Relaxed structures: Zr2Pd2InSb

In Zr2Pd2InSb, one Pd atom in 8 was replaced by Co, Cu or Ir. All runs used one cell of 24 atoms, in which the atoms and the lattice relaxed.

Zr2Pd2InSb (I-42d), relaxed in r2SCAN:
{"group": "I-42d", "cell": {"a": 6.352, "c": 12.754}, "sites": [["In", "4a", 0, 0, 0], ["Pd", "8d", 0.2441, 0.25, 0.625], ["Sb", "4b", 0, 0, 0.5], ["Zr", "8c", 0, 0, 0.2455]]}

Co substituting for Pd in Zr2Pd2InSb (I-42d), 1 in 8, relaxed in r2SCAN:
24
Lattice="-3.1484 3.1605 6.3515 3.1741 -3.1606 6.3644 6.3153 6.3138 0.0128" pbc="T T T"
In 0.014 0.009 0.011
Sb 3.148 3.142 0.018
Sb 3.119 0.036 3.229
Zr 0.058 0.056 3.19
In 0.031 3.121 3.196
In 6.312 3.166 3.191
Sb 3.175 6.304 3.187
Zr 3.096 3.093 3.298
Co 1.586 1.521 4.768
Pd 4.746 4.771 4.802
Zr 0.077 3.102 6.245
Sb 0.057 0.042 6.305
Zr 3.125 0.055 6.347
In 3.141 3.119 6.339
Zr 6.33 3.161 6.326
Zr 3.171 6.316 6.416
Pd -1.509 1.581 7.94
Pd 4.779 1.582 7.96
Pd 1.556 4.722 7.958
Pd 7.869 4.753 7.955
Zr 3.169 3.159 9.497
Zr 0.02 0.012 9.581
Pd 1.603 1.615 11.107
Pd 4.76 4.7 11.139

Co substituting for Pd in Zr2Pd2InSb (I-42d), 1 in 8, relaxed in PBEsol:
24
Lattice="-3.1224 3.1365 6.3025 3.1477 -3.1334 6.3136 6.2655 6.2653 0.0142" pbc="T T T"
In 0.012 0.008 0.01
Sb 3.123 3.119 0.017
Sb 3.094 0.037 3.203
Zr 0.055 0.054 3.166
In 0.033 3.095 3.174
In 6.262 3.142 3.166
Sb 3.149 6.256 3.163
Zr 3.076 3.074 3.266
Co 1.575 1.505 4.731
Pd 4.708 4.74 4.763
Zr 0.075 3.083 6.204
Sb 0.056 0.043 6.255
Zr 3.102 0.055 6.297
In 3.114 3.096 6.289
Zr 6.28 3.14 6.281
Zr 3.149 6.267 6.364
Pd -1.493 1.571 7.878
Pd 4.746 1.572 7.898
Pd 1.539 4.689 7.896
Pd 7.803 4.719 7.895
Zr 3.143 3.137 9.425
Zr 0.02 0.014 9.503
Pd 1.59 1.611 11.022
Pd 4.723 4.662 11.052

Cu substituting for Pd in Zr2Pd2InSb (I-42d), 1 in 8, relaxed in r2SCAN:
24
Lattice="-3.1636 3.1663 6.3627 3.1698 -3.1661 6.3657 6.3348 6.3339 0.0032" pbc="T T T"
Zr 0.004 0.002 3.131
Sb 3.131 0.033 3.225
In 0.025 3.14 3.202
Zr 3.169 3.165 3.248
Cu 1.586 1.562 4.773
Pd 4.754 4.787 4.783
Sb 0.04 0.033 6.325
In 3.147 3.14 6.348
Zr 0.003 3.167 6.295
Zr 6.339 3.166 6.314
Zr 3.171 0.002 6.414
Sb 0.008 6.334 6.362
Zr 3.172 6.331 6.42
In 3.171 9.496 6.365
Pd -1.531 1.582 7.951
Pd 4.786 1.578 7.96
Pd 1.544 4.737 7.957
Pd 7.885 4.757 7.96
Zr 3.166 3.164 9.498
Sb 6.335 3.169 9.548
In 3.174 6.329 9.546
Zr 0.004 0.001 9.604
Pd 1.589 1.622 11.131
Pd 4.757 4.713 11.14

Cu substituting for Pd in Zr2Pd2InSb (I-42d), 1 in 8, relaxed in PBEsol:
24
Lattice="-3.1394 3.1419 6.308 3.1449 -3.1416 6.3105 6.2856 6.2848 0.0029" pbc="T T T"
Zr 0.007 0.005 3.109
Sb 3.109 0.029 3.193
In 0.023 3.116 3.173
Zr 3.142 3.138 3.217
Cu 1.573 1.549 4.731
Pd 4.717 4.753 4.742
Zr 0.005 3.14 6.242
Sb 0.037 0.03 6.273
In 3.123 3.116 6.293
Zr 6.29 3.141 6.263
Sb 0.007 6.284 6.308
In 3.146 9.423 6.311
Zr 3.143 0.005 6.352
Zr 3.147 6.282 6.362
Pd -1.515 1.57 7.883
Pd 4.752 1.566 7.891
Pd 1.528 4.7 7.889
Pd 7.819 4.72 7.891
Zr 3.142 3.139 9.419
Zr 0.004 0.001 9.518
Sb 6.286 3.144 9.466
In 3.148 6.281 9.464
Pd 1.577 1.613 11.035
Pd 4.719 4.672 11.044

Ir substituting for Pd in Zr2Pd2InSb (I-42d), 1 in 8, relaxed in r2SCAN:
24
Lattice="-3.1699 3.1766 6.389 3.182 -3.1757 6.3946 6.3456 6.346 0.0065" pbc="T T T"
In 0.006 0.003 0.005
Sb 3.168 3.166 0.007
Zr 0.023 0.022 3.174
In 6.346 3.175 3.204
Sb 3.18 6.342 3.204
Zr 3.149 3.145 3.269
Ir 1.589 1.548 4.793
Pd 4.765 4.795 4.813
Zr 0.029 3.15 6.322
Zr 6.356 3.175 6.346
Zr 3.161 0.019 6.413
In 3.182 3.172 6.399
Sb 6.351 6.346 6.397
Zr 3.177 6.353 6.445
Pd -1.54 1.583 7.989
Pd 4.802 1.596 7.994
Pd 1.565 4.758 7.995
Pd 7.896 4.764 7.993
Zr 3.182 3.178 9.543
Zr 0.01 0.005 9.638
In 3.178 -0.001 9.582
Sb 0.005 3.173 9.584
Pd 1.597 1.625 11.173
Pd 4.77 4.724 11.192

Ir substituting for Pd in Zr2Pd2InSb (I-42d), 1 in 8, relaxed in PBEsol:
24
Lattice="-3.1458 3.1519 6.341 3.1541 -3.1488 6.3435 6.2966 6.2974 0.0057" pbc="T T T"
In 0.005 0.003 0.005
Sb 3.144 3.143 0.005
Zr 0.02 0.018 3.149
Zr 3.128 3.126 3.238
In 6.296 3.151 3.178
Sb 3.155 6.294 3.179
Ir 1.576 1.531 4.756
Pd 4.727 4.765 4.773
Zr 0.025 3.13 6.279
In 3.155 3.151 6.349
Zr 6.304 3.152 6.299
Sb 6.299 6.298 6.349
Zr 3.136 0.018 6.364
Zr 3.152 6.304 6.394
Pd -1.527 1.571 7.928
Pd 4.768 1.585 7.931
Pd 1.546 4.725 7.932
Pd 7.828 4.728 7.931
In 3.15 0.003 9.505
Sb 0.004 3.15 9.507
Zr 3.154 3.155 9.471
Zr 0.007 0.006 9.562
Pd 1.581 1.62 11.088
Pd 4.73 4.684 11.106
